Relaxed structures: Sn4OF6

Films of Sn4OF6 were cut with (001) or (010) faces. Each has the bulk's composition, and bare surfaces. Indices refer to the conventional cell of the ordered crystal (P212121). The in-plane lattice was held at the bulk's, and all atoms relaxed.

Sn4OF6 (P212121), relaxed in HSE06:
{"group": "P2_12_12_1", "cell": {"a": 5.084, "b": 11.045, "c": 16.56}, "sites": [["F", "4a", 0.1106, 0.2911, 0.2958], ["F", "4a", 0.148, 0.0314, 0.9211], ["F", "4a", 0.1501, 0.2158, 0.7974], ["F", "4a", 0.1524, 0.7341, 0.4636], ["F", "4a", 0.201, 0.6199, 0.1178], ["F", "4a", 0.2064, 0.2636, 0.4658], ["O", "4a", 0.1601, 0.3646, 0.1334], ["Sn", "4a", 0.0202, 0.405, 0.0184], ["Sn", "4a", 0.0216, 0.2051, 0.1851], ["Sn", "4a", 0.0519, 0.5323, 0.689], ["Sn", "4a", 0.1494, 0.8011, 0.0899]]}

Sn4OF6 (P212121), relaxed in PBEsol:
{"group": "P2_12_12_1", "cell": {"a": 4.983, "b": 10.64, "c": 16.102}, "sites": [["F", "4a", 0.1323, 0.2999, 0.2971], ["F", "4a", 0.1448, 0.7286, 0.4611], ["F", "4a", 0.1454, 0.0235, 0.9225], ["F", "4a", 0.1478, 0.2224, 0.7926], ["F", "4a", 0.1877, 0.6216, 0.1231], ["F", "4a", 0.2322, 0.2731, 0.4657], ["O", "4a", 0.1641, 0.3658, 0.1347], ["Sn", "4a", 0.0257, 0.4109, 0.0168], ["Sn", "4a", 0.0304, 0.1983, 0.1862], ["Sn", "4a", 0.0454, 0.5285, 0.6945], ["Sn", "4a", 0.1408, 0.81, 0.0895]]}

Sn4OF6 (P212121), relaxed in r2SCAN:
{"group": "P2_12_12_1", "cell": {"a": 4.945, "b": 10.812, "c": 16.084}, "sites": [["F", "4a", 0.1324, 0.2886, 0.2953], ["F", "4a", 0.1486, 0.7375, 0.4661], ["F", "4a", 0.1504, 0.0259, 0.9256], ["F", "4a", 0.1529, 0.22, 0.7979], ["F", "4a", 0.1985, 0.6214, 0.1194], ["F", "4a", 0.2291, 0.2641, 0.4643], ["O", "4a", 0.165, 0.3687, 0.1331], ["Sn", "4a", 0.0353, 0.2008, 0.1811], ["Sn", "4a", 0.0362, 0.4119, 0.0137], ["Sn", "4a", 0.0376, 0.5284, 0.691], ["Sn", "4a", 0.1396, 0.8068, 0.0911]]}

The (001) surface of Sn4OF6 (P212121), 8.0 Å film, relaxed in HSE06:
22
Lattice="5.0781 0 0 0 11.0691 0 0 0 20.5208" pbc="T T F"
Sn 0.526 6.432 6.156
F 1.211 8.384 6.443
F 2.388 5.847 7
F 4.739 4.286 7.675
Sn 0.065 2.24 7.769
F 2.009 2.668 7.925
O 4.863 6.936 8.018
Sn 0.543 8.773 8.637
Sn 3.363 5.834 8.906
F 2.382 7.857 8.997
F 5.019 2.324 9.856
F 0.06 7.859 10.665
F 2.696 2.323 11.524
Sn 1.715 0.299 11.615
Sn 4.535 3.239 11.884
O 0.215 1.401 12.503
F 3.069 8.203 12.596
Sn 5.013 7.775 12.752
F 0.339 9.821 12.846
F 2.69 0.312 13.521
F 3.867 2.849 14.078
Sn 4.552 0.897 14.365

The (001) surface of Sn4OF6 (P212121), 8.0 Å film, relaxed in PBEsol:
22
Lattice="4.9783 0 0 0 10.6483 0 0 0 20.5208" pbc="T T F"
Sn 0.528 6.264 6.18
F 1.126 8.259 6.528
F 2.469 5.725 6.892
F 4.639 4.079 7.571
Sn 4.97 2.007 7.701
F 1.972 2.367 7.855
O 4.907 6.628 8.13
Sn 0.574 8.511 8.757
Sn 3.296 5.57 8.882
F 2.491 7.682 9.019
F 4.824 2.148 9.786
F 0.154 7.472 10.735
F 2.487 2.358 11.502
Sn 1.682 0.246 11.638
Sn 4.405 3.186 11.764
O 0.071 1.304 12.39
F 3.006 7.691 12.665
Sn 0.008 7.331 12.82
F 0.339 9.403 12.95
F 2.509 0.401 13.628
F 3.853 2.935 13.993
Sn 4.451 0.94 14.341

The (001) surface of Sn4OF6 (P212121), 8.0 Å film, relaxed in r2SCAN:
22
Lattice="4.9461 0 0 0 10.8106 0 0 0 20.5208" pbc="T T F"
Sn 0.419 6.249 6.204
F 1.139 8.205 6.519
F 2.287 5.668 7.029
F 4.672 4.192 7.691
Sn 0.193 2.166 7.779
F 2.115 2.687 8.042
O 4.674 6.757 8.082
Sn 0.442 8.613 8.664
Sn 3.171 5.66 8.972
F 2.287 7.71 9.044
F 4.944 2.234 9.846
F 0.002 7.64 10.675
Sn 1.775 0.255 11.548
F 2.659 2.305 11.477
Sn 4.504 3.208 11.857
O 0.273 1.352 12.439
F 2.831 8.093 12.479
Sn 4.753 7.572 12.742
F 0.274 9.597 12.83
F 2.66 0.263 13.492
F 3.807 2.8 14.002
Sn 4.527 0.844 14.317

The (010) surface of Sn4OF6 (P212121), 10.7 Å film, relaxed in HSE06:
44
Lattice="16.5771 0 0 0 5.0781 0 0 0 23.1563" pbc="T T F"
F 6.774 0.871 6.202
Sn 5.004 4.909 6.444
Sn 7.997 2.723 7.103
O 6.074 3.48 7.476
F 14.206 4.311 7.995
Sn 1.367 1.984 8.203
F 3.436 3.3 8.183
F 4.797 0.861 8.294
Sn 11.853 0.106 8.428
F 0.509 3.837 8.597
F 8.859 4.232 8.553
F 7.561 1.767 8.876
F 16.001 1.306 9.03
Sn 5.186 2.758 9.227
F 11.847 3.294 9.361
Sn 15.233 4.551 9.706
F 13.252 0.75 9.882
O 10.603 0.767 10.057
F 1.945 1.776 10.154
Sn 8.726 0.034 10.476
F 9.626 3.219 11.161
Sn 11.492 2.194 11.258
Sn 3.204 0.345 11.898
F 1.338 4.398 11.995
Sn 0.438 2.505 12.68
F 10.234 0.763 13.003
O 2.314 1.772 13.099
F 4.963 1.789 13.274
Sn 6.945 3.066 13.45
F 3.559 4.323 13.795
Sn 13.475 4.859 13.929
F 7.712 1.233 14.126
F 15.849 0.773 14.281
F 0.571 3.386 14.603
F 8.797 3.781 14.56
Sn 3.565 2.433 14.728
F 13.086 1.678 14.862
Sn 9.656 0.555 14.953
F 11.724 4.317 14.974
F 5.917 3.306 15.161
O 14.363 4.137 15.681
Sn 16.285 4.894 16.053
Sn 13.292 2.708 16.712
F 15.063 1.668 16.954

The (010) surface of Sn4OF6 (P212121), 10.7 Å film, relaxed in PBEsol:
44
Lattice="16.0996 0 0 0 4.9783 0 0 0 23.1563" pbc="T T F"
F 6.612 0.879 6.326
Sn 4.79 4.849 6.593
Sn 7.824 2.643 7.251
O 5.904 3.42 7.578
F 13.753 4.319 8.023
Sn 1.368 1.963 8.208
F 3.31 3.322 8.177
Sn 11.49 0.169 8.492
F 4.596 0.84 8.49
F 0.524 3.857 8.554
F 8.615 4.206 8.665
F 7.288 1.755 9.079
F 15.556 1.384 9.171
Sn 5.033 2.76 9.372
F 11.499 3.224 9.381
Sn 14.807 4.464 9.76
F 12.901 0.805 10.003
O 10.295 0.776 10.176
F 2.023 1.786 10.16
Sn 8.415 0.077 10.621
Sn 11.217 2.207 11.348
F 9.275 3.136 11.322
Sn 3.167 0.282 11.808
F 1.225 4.332 11.835
Sn 0.365 2.412 12.535
F 10.073 0.703 12.997
O 2.246 1.713 12.981
F 4.851 1.684 13.153
Sn 6.757 3.004 13.396
F 3.449 4.243 13.776
Sn 13.082 4.708 13.784
F 7.506 1.105 13.985
F 15.338 0.734 14.077
F 0.565 3.261 14.491
F 8.574 3.61 14.603
F 12.646 1.65 14.666
Sn 3.441 2.321 14.665
Sn 9.418 0.526 14.948
F 11.36 4.145 14.979
F 5.703 3.149 15.133
O 13.954 4.048 15.578
Sn 15.874 4.825 15.906
Sn 12.84 2.619 16.563
F 14.662 1.61 16.83

The (010) surface of Sn4OF6 (P212121), 10.7 Å film, relaxed in r2SCAN:
44
Lattice="16.0817 0 0 0 4.9461 0 0 0 23.1563" pbc="T T F"
F 6.627 0.874 6.293
Sn 4.81 4.844 6.541
Sn 7.84 2.705 7.127
O 5.905 3.405 7.522
F 13.743 4.235 8.033
Sn 1.354 1.937 8.223
F 3.327 3.292 8.284
Sn 11.45 0.214 8.44
F 4.664 0.851 8.433
F 0.525 3.806 8.641
F 8.589 4.18 8.631
F 7.4 1.737 8.909
F 15.509 1.344 9.109
Sn 5.095 2.749 9.338
F 11.448 3.266 9.361
Sn 14.75 4.438 9.77
F 12.865 0.852 9.899
O 10.264 0.812 10.132
F 1.94 1.711 10.175
Sn 8.372 0.136 10.546
F 9.254 3.173 11.237
Sn 11.167 2.243 11.312
Sn 3.126 0.23 11.844
F 1.214 4.246 11.919
Sn 0.331 2.337 12.61
F 9.981 0.762 12.981
O 2.223 1.661 13.024
F 4.824 1.622 13.258
Sn 6.709 2.981 13.386
F 3.407 4.153 13.795
Sn 13.136 4.67 13.819
F 7.469 1.129 14.047
F 15.441 0.736 14.247
F 0.548 3.239 14.526
F 8.566 3.613 14.515
F 12.705 1.622 14.723
Sn 3.409 2.26 14.716
Sn 9.395 0.536 14.934
F 11.368 4.127 14.872
F 5.702 3.184 15.123
O 13.946 4.014 15.635
Sn 15.88 4.714 16.03
Sn 12.851 2.575 16.615
F 14.668 1.6 16.864
